Relaxed structures: MgLaCuGa2

In MgLaCuGa2, every Mg atom was replaced by Ag, Cd or In. Each began in the structure of MgLaCuGa2, and the atoms and the lattice relaxed within its symmetry.

MgLaCuGa2 (I-4m2), relaxed in AM05 (VASP):
{"group": "I-4m2", "cell": {"a": 4.286, "c": 10.852}, "sites": [["Cu", "2d", 0, 0.5, 0.75], ["Ga", "4e", 0, 0, 0.3864], ["La", "2a", 0, 0, 0], ["Mg", "2c", 0, 0.5, 0.25]]}

MgLaCuGa2 (I-4m2), relaxed in SOGGA11 (VASP):
{"group": "I-4m2", "cell": {"a": 4.362, "c": 11.284}, "sites": [["Cu", "2d", 0, 0.5, 0.75], ["Ga", "4e", 0, 0, 0.3878], ["La", "2a", 0, 0, 0], ["Mg", "2c", 0, 0.5, 0.25]]}

AgLaCuGa2 (I-4m2), relaxed in PBEsol (our DFT code):
{"group": "I-4m2", "cell": {"a": 4.387, "c": 9.995}, "sites": [["Ag", "2c", 0, 0.5, 0.25], ["Cu", "2d", 0, 0.5, 0.75], ["Ga", "4e", 0, 0, 0.3771], ["La", "2a", 0, 0, 0]]}

AgLaCuGa2 (I-4m2), relaxed in AM05 (VASP):
{"group": "I-4m2", "cell": {"a": 4.391, "c": 9.985}, "sites": [["Ag", "2c", 0, 0.5, 0.25], ["Cu", "2d", 0, 0.5, 0.75], ["Ga", "4e", 0, 0, 0.3771], ["La", "2a", 0, 0, 0]]}

AgLaCuGa2 (I-4m2), relaxed in SOGGA11 (VASP):
{"group": "I-4m2", "cell": {"a": 4.439, "c": 10.54}, "sites": [["Ag", "2c", 0, 0.5, 0.25], ["Cu", "2d", 0, 0.5, 0.75], ["Ga", "4e", 0, 0, 0.3801], ["La", "2a", 0, 0, 0]]}

CdLaCuGa2 (I-4m2), relaxed in PBEsol (our DFT code):
{"group": "I-4m2", "cell": {"a": 4.316, "c": 10.643}, "sites": [["Cd", "2c", 0, 0.5, 0.25], ["Cu", "2d", 0, 0.5, 0.75], ["Ga", "4e", 0, 0, 0.3844], ["La", "2a", 0, 0, 0]]}

CdLaCuGa2 (I-4m2), relaxed in AM05 (VASP):
{"group": "I-4m2", "cell": {"a": 4.32, "c": 10.658}, "sites": [["Cd", "2c", 0, 0.5, 0.25], ["Cu", "2d", 0, 0.5, 0.75], ["Ga", "4e", 0, 0, 0.3846], ["La", "2a", 0, 0, 0]]}

CdLaCuGa2 (I-4m2), relaxed in SOGGA11 (VASP):
{"group": "I-4m2", "cell": {"a": 4.418, "c": 11.066}, "sites": [["Cd", "2c", 0, 0.5, 0.25], ["Cu", "2d", 0, 0.5, 0.75], ["Ga", "4e", 0, 0, 0.3863], ["La", "2a", 0, 0, 0]]}

InLaCuGa2 (I-4m2), relaxed in PBEsol (our DFT code):
{"group": "I-4m2", "cell": {"a": 4.273, "c": 10.971}, "sites": [["Cu", "2d", 0, 0.5, 0.75], ["Ga", "4e", 0, 0, 0.3879], ["In", "2c", 0, 0.5, 0.25], ["La", "2a", 0, 0, 0]]}

InLaCuGa2 (I-4m2), relaxed in AM05 (VASP):
{"group": "I-4m2", "cell": {"a": 4.271, "c": 10.991}, "sites": [["Cu", "2d", 0, 0.5, 0.75], ["Ga", "4e", 0, 0, 0.3882], ["In", "2c", 0, 0.5, 0.25], ["La", "2a", 0, 0, 0]]}

InLaCuGa2 (I-4m2), relaxed in SOGGA11 (VASP):
{"group": "I-4m2", "cell": {"a": 4.378, "c": 11.339}, "sites": [["Cu", "2d", 0, 0.5, 0.75], ["Ga", "4e", 0, 0, 0.389], ["In", "2c", 0, 0.5, 0.25], ["La", "2a", 0, 0, 0]]}

AgLaCuGa2 (I-4m2), held on the lattice of MgLaCuGa2, relaxed in r2SCAN (our DFT code):
{"group": "I-4m2", "cell": {"a": 4.325, "c": 10.921}, "sites": [["Ag", "2c", 0, 0.5, 0.25], ["Cu", "2d", 0, 0.5, 0.75], ["Ga", "4e", 0, 0, 0.3799], ["La", "2a", 0, 0, 0]]}

AgLaCuGa2 (I-4m2), held on the lattice of MgLaCuGa2, relaxed in PBEsol (our DFT code):
{"group": "I-4m2", "cell": {"a": 4.281, "c": 10.841}, "sites": [["Ag", "2c", 0, 0.5, 0.25], ["Cu", "2d", 0, 0.5, 0.75], ["Ga", "4e", 0, 0, 0.3801], ["La", "2a", 0, 0, 0]]}

AgLaCuGa2 (I-4m2), held on the lattice of MgLaCuGa2, relaxed in AM05 (VASP):
{"group": "I-4m2", "cell": {"a": 4.286, "c": 10.852}, "sites": [["Ag", "2c", 0, 0.5, 0.25], ["Cu", "2d", 0, 0.5, 0.75], ["Ga", "4e", 0, 0, 0.3803], ["La", "2a", 0, 0, 0]]}

AgLaCuGa2 (I-4m2), held on the lattice of MgLaCuGa2, relaxed in SOGGA11 (VASP):
{"group": "I-4m2", "cell": {"a": 4.362, "c": 11.284}, "sites": [["Ag", "2c", 0, 0.5, 0.25], ["Cu", "2d", 0, 0.5, 0.75], ["Ga", "4e", 0, 0, 0.3817], ["La", "2a", 0, 0, 0]]}
